Relaxed structures from a DFT study of As on O's site in Si2ON2 (Cmc21)

They can include metastable forms and reference structures, such as a clean host or a free molecule. Learned potentials proposed many of the starting structures, and made any amorphous part.

A periodic cell (AsN32O15Si32, charge +2, atomic moments summing to 0.5 μB), relaxed in r2SCAN:
80
Lattice="8.8846 -5.5009 0 -8.8846 -5.5009 0 0 -5.5009 -9.712" pbc="T T T"
Si -2.837 -12.91 -9.657
Si 2.85 -12.914 -9.657
Si -7.309 -10.197 -9.68
Si 7.301 -10.204 -9.676
Si -1.569 -10.131 -9.697
Si 1.58 -10.134 -9.69
Si -2.893 -7.412 -9.711
O -4.403 -12.57 -9.571
O 4.414 -12.577 -9.505
O 0.007 -9.797 -9.513
O -0.004 -15.464 -9.379
N -1.905 -11.66 -8.959
N 1.911 -11.663 -8.96
N -2.522 -8.92 -8.959
N 2.534 -8.916 -8.963
N -2.477 -14.422 -8.948
N 2.47 -14.421 -8.948
N -6.888 -11.681 -8.936
N 6.896 -11.688 -8.936
Si -1.563 -11.808 -7.269
Si 1.564 -11.812 -7.272
Si -6.022 -9.067 -7.274
Si -2.885 -9.068 -7.283
Si 2.884 -9.07 -7.285
Si 6.02 -9.066 -7.274
Si -1.571 -6.326 -7.277
Si 1.569 -6.323 -7.28
O 0 -12.15 -7.017
O -4.453 -9.401 -7.038
O 4.452 -9.399 -7.031
O 0 -6.663 -7.045
N -2.511 -13.044 -6.537
N 2.508 -13.046 -6.534
N -6.961 -10.302 -6.53
N -1.941 -10.296 -6.534
N 1.939 -10.298 -6.537
N 6.962 -10.3 -6.537
N -2.51 -7.558 -6.529
N 2.506 -7.56 -6.533
Si -1.565 -10.15 -4.867
Si 1.561 -10.151 -4.869
Si -6.014 -7.382 -4.864
Si -2.89 -7.414 -4.874
Si 2.889 -7.427 -4.883
Si 6.01 -7.383 -4.865
Si -1.57 -4.617 -4.879
Si 1.563 -4.618 -4.873
O -0.001 -9.808 -4.603
O -4.443 -7.066 -4.578
O 4.438 -7.067 -4.584
O -0.002 -4.339 -4.568
N 1.939 -11.652 -4.103
N -1.951 -11.649 -4.101
N -6.382 -8.9 -4.107
N -2.492 -8.908 -4.098
N 2.49 -8.911 -4.099
N 6.38 -8.897 -4.11
N 1.966 -6.152 -4.122
N -1.966 -6.142 -4.129
Si -1.686 -6.197 -2.482
Si 1.842 -6.216 -2.468
Si -2.86 -9.111 -2.448
Si 2.864 -9.109 -2.445
Si -7.335 -6.303 -2.437
Si 7.313 -6.315 -2.435
Si -2.889 -3.506 -2.445
Si 2.881 -3.485 -2.443
O -0.01 -12.15 -2.184
O 4.433 -9.358 -2.165
O -4.432 -9.299 -2.155
N -1.936 -10.308 -1.655
N 1.914 -10.295 -1.66
N -2.348 -7.583 -1.65
N 2.445 -7.57 -1.657
N -6.397 -7.52 -1.672
N 6.367 -7.528 -1.673
N -1.957 -4.756 -1.672
N 1.976 -4.762 -1.668
As -0.119 -7.786 -1.582
Si 2.893 -1.903 -0.006

A periodic cell (AsN32O15Si32, charge +2, atomic moments summing to 0.5 μB), relaxed in r2SCAN:
80
Lattice="8.8846 -5.5009 0 -8.8846 -5.5009 0 0 -5.5009 -9.712" pbc="T T T"
O 0.01 -9.854 -9.466
O 4.433 -12.703 -9.439
O -4.433 -12.646 -9.449
N -6.927 -11.747 -8.956
N 6.909 -11.741 -8.952
N -2.487 -8.983 -8.955
N 2.516 -8.975 -8.957
N -2.444 -14.434 -8.941
N 2.348 -14.422 -8.935
As 0.12 -14.218 -8.868
N -1.916 -11.709 -8.944
N 1.937 -11.697 -8.939
Si -1.577 -11.807 -7.252
Si -2.893 -9.099 -7.29
Si 2.893 -9.092 -7.283
Si -1.58 -6.369 -7.262
Si 1.569 -6.372 -7.269
Si 1.583 -11.801 -7.248
Si -6.048 -9.093 -7.229
Si 6.034 -9.09 -7.229
O -4.482 -9.434 -7.144
O 4.471 -9.426 -7.079
O -0.007 -6.706 -7.085
O 0.003 -12.04 -6.953
N -2.471 -13.084 -6.52
N 2.478 -13.083 -6.521
N -6.98 -10.344 -6.531
N -1.996 -10.323 -6.508
N 1.988 -10.317 -6.508
N 6.974 -10.34 -6.532
N -2.535 -7.587 -6.535
N 2.522 -7.583 -6.531
Si -1.569 -10.179 -4.851
Si -2.884 -7.432 -4.856
Si 2.885 -7.434 -4.855
Si 1.571 -10.177 -4.849
Si -6.02 -7.437 -4.845
Si 6.021 -7.435 -4.846
Si -1.564 -4.691 -4.843
Si 1.563 -4.694 -4.84
O 0 -9.839 -4.616
O -4.452 -7.104 -4.602
O 4.453 -7.1 -4.609
O 0 -4.353 -4.587
N -1.924 -11.701 -4.102
N 1.923 -11.704 -4.109
N -6.374 -8.96 -4.108
N 6.377 -8.957 -4.106
N -2.506 -8.943 -4.105
N 2.51 -8.945 -4.101
N -1.94 -6.205 -4.109
N 1.941 -6.206 -4.106
Si -2.89 -9.075 -2.455
Si -7.314 -6.385 -2.451
Si 2.89 -9.089 -2.447
Si -1.561 -6.352 -2.441
Si 1.565 -6.353 -2.44
Si 7.321 -6.383 -2.445
Si -2.87 -3.62 -2.436
Si 2.874 -3.619 -2.437
O -4.439 -9.436 -2.156
O 4.444 -9.437 -2.151
O 0.002 -6.696 -2.176
O 0.002 -12.163 -2.142
N -1.966 -10.351 -1.695
N 1.966 -10.361 -1.701
N -6.38 -7.606 -1.681
N -2.49 -7.592 -1.672
N 2.493 -7.595 -1.67
N 6.382 -7.603 -1.679
N -1.939 -4.851 -1.675
N 1.951 -4.855 -1.673
Si -7.198 -4.805 -0.054
Si -2.864 -7.394 -0.017
Si 2.861 -7.392 -0.02
Si 7.043 -4.786 -0.04
Si -1.549 -4.7 -0.008
Si 1.571 -4.688 -0.007
Si -2.88 -2.016 -0.015
Si 2.888 -1.995 -0.017
